Ca2AuCu3 (Cm)

This crystal was built from Ca2AuZn3 (Cm) by replacing Zn by Cu.

r2SCAN: meta-GGA DFT, gave the structure
PBEsol: plane-wave DFT, relaxed for itself

Computing times, on virtual CPUs of a shared AMD EPYC server
Method | k-points | One run
r2SCAN | 10×10×7 | 3.4 min on 1 CPU
PBEsol | 10×10×7 | 2 min on 1 CPU
r2SCAN+SOC | 10×10×7 | 2.7 min on 4 CPUs
HSE06 | 8×8×6 | 2.5 min on 6 CPUs
HSEsol+SOC | 8×8×6 | 5.7 min on 16 CPUs
One run is the wall time to compute the 6-atom cell from scratch, at fixed geometry with those k-points, plus any analysis of its bands, orbitals and charges, which differs between methods.

The plasma energy is the unscreened one, from the bands' slopes on the Fermi surface, which was sampled on a fine grid of its own, and not on the k-mesh. It is not the plasmon's energy, which is shifted by transitions between bands. Among metals that have been measured, Drude fits to optical data mostly come within 10% of such values for simple and noble metals. They are up to about 40% lower for transition metals and their compounds, and lower still for strongly correlated ones. The mean over directions is a root mean square. Spin-orbit coupling can matter with Au: in tests on metals with 5d elements, it lowered the plasma energy by 5% typically and 17% at most. The resistivity is only the part that phonons cause in a perfect, ordered crystal, by the Boltzmann equation with harmonic phonons and no thermal expansion. In tests, half of 74 compounds measured 1.1 to 2 times r2SCAN's value, or 1.2 to 2.1 times PBEsol's, in part from their defects. A quarter measured more, carbides often several times as much, and a few about a third less than was computed. Spin-orbit coupling is left out, and can matter with Au: in tests with Ta, W, Re, Ir and Pt, leaving it out put the resistivity 4 to 36% low. The mean over directions is the inverse of the mean conductivity, and is near a polycrystal's value.

Property | r2SCAN | PBEsol
Formation energy (eV/atom) | −0.301 | −0.272
Volume per atom (Å³) | 19.16 | 18.68
Resistivity from phonons at 300 K (mean over directions), in μΩ cm | 9.6 | 8.9
Drude plasma energy (mean over directions), in eV | 4.95 | 4.91

It has no band gap in r2SCAN. It has none in HSE06 or HSEsol+SOC either.

At 0 K, r2SCAN finds no imaginary vibration in a supercell of 108 atoms.

The crystal is monoclinic (Cm). Its primitive cell in extended XYZ format, in Å:
6
Lattice="5.1327 -2.1826 -0.0438 5.1327 2.1826 -0.0438 -4.8042 0 5.1721" pbc="T T T"
Ca 0.025 0 0.002
Ca 7.354 0 1.992
Cu 2.457 0 4.11
Cu 0.17 0 3.153
Cu -1.741 0 4.919
Au 4.311 0 2.074